Relaxed structures: Mo3Os

Biaxial strain was applied to Mo3Os in the (001) plane. Positive strain is tensile. The atoms and the rest of the lattice relaxed, so that the only stress is the imposed one.

Mo3Os (Pm-3n), relaxed in PBEsol (our DFT code):
{"group": "Pm-3n", "cell": {"a": 4.942}, "sites": [["Mo", "6c", 0, 0.5, 0.25], ["Os", "2a", 0, 0, 0]]}

Mo3Os (Pm-3n), relaxed in optB86b-vdW (VASP):
{"group": "Pm-3n", "cell": {"a": 4.97}, "sites": [["Mo", "6c", 0, 0.5, 0.25], ["Os", "2a", 0, 0, 0]]}

Mo3Os (Pm-3n), -2.4% biaxial strain in the (001) plane, relaxed in PBEsol (our DFT code):
{"group": "P4_2/mmc", "cell": {"a": 4.823, "c": 5.034}, "sites": [["Mo", "2e", 0, 0, 0.25], ["Mo", "4k", 0.2494, 0.5, 0.5], ["Os", "2c", 0, 0.5, 0]]}

Mo3Os (Pm-3n), -1.2% biaxial strain in the (001) plane, relaxed in PBEsol (our DFT code):
{"group": "P4_2/mmc", "cell": {"a": 4.883, "c": 4.985}, "sites": [["Mo", "2e", 0, 0, 0.25], ["Mo", "4k", 0.2497, 0.5, 0.5], ["Os", "2c", 0, 0.5, 0]]}

Mo3Os (Pm-3n), +1.2% biaxial strain in the (001) plane, relaxed in PBEsol (our DFT code):
{"group": "P4_2/mmc", "cell": {"a": 5.001, "c": 4.902}, "sites": [["Mo", "2e", 0, 0, 0.25], ["Mo", "4k", 0.2504, 0.5, 0.5], ["Os", "2c", 0, 0.5, 0]]}

Mo3Os (Pm-3n), +2.4% biaxial strain in the (001) plane, relaxed in PBEsol (our DFT code):
{"group": "P4_2/mmc", "cell": {"a": 5.06, "c": 4.864}, "sites": [["Mo", "2e", 0, 0, 0.25], ["Mo", "4k", 0.2509, 0.5, 0.5], ["Os", "2c", 0, 0.5, 0]]}

Mo3Os (Pm-3n), +2.4% biaxial strain in the (001) plane, relaxed in optB86b-vdW (VASP):
{"group": "P4_2/mmc", "cell": {"a": 5.09, "c": 4.893}, "sites": [["Mo", "2e", 0, 0, 0.25], ["Mo", "4k", 0.251, 0.5, 0.5], ["Os", "2c", 0, 0.5, 0]]}

Mo3Os (Pm-3n), +2.4% biaxial strain in the (001) plane, relaxed in r2SCAN (our DFT code):
{"group": "P4_2/mmc", "cell": {"a": 5.088, "c": 4.89}, "sites": [["Mo", "2e", 0, 0, 0.25], ["Mo", "4k", 0.2511, 0.5, 0.5], ["Os", "2c", 0, 0.5, 0]]}

Mo3Os (Pm-3n), +2.4% biaxial strain in the (001) plane, relaxed in PBE (CP2K):
{"group": "P4_2/mmc", "cell": {"a": 5.104, "c": 4.907}, "sites": [["Mo", "2e", 0, 0, 0.25], ["Mo", "4k", 0.251, 0.5, 0.5], ["Os", "2c", 0, 0.5, 0]]}

Mo3Os (Pm-3n), +2.4% biaxial strain in the (001) plane, other dimensions held, relaxed in PBEsol (our DFT code):
{"group": "P4_2/mmc", "cell": {"a": 5.06, "c": 4.942}, "sites": [["Mo", "2e", 0, 0, 0.25], ["Mo", "4k", 0.2506, 0.5, 0.5], ["Os", "2c", 0, 0.5, 0]]}
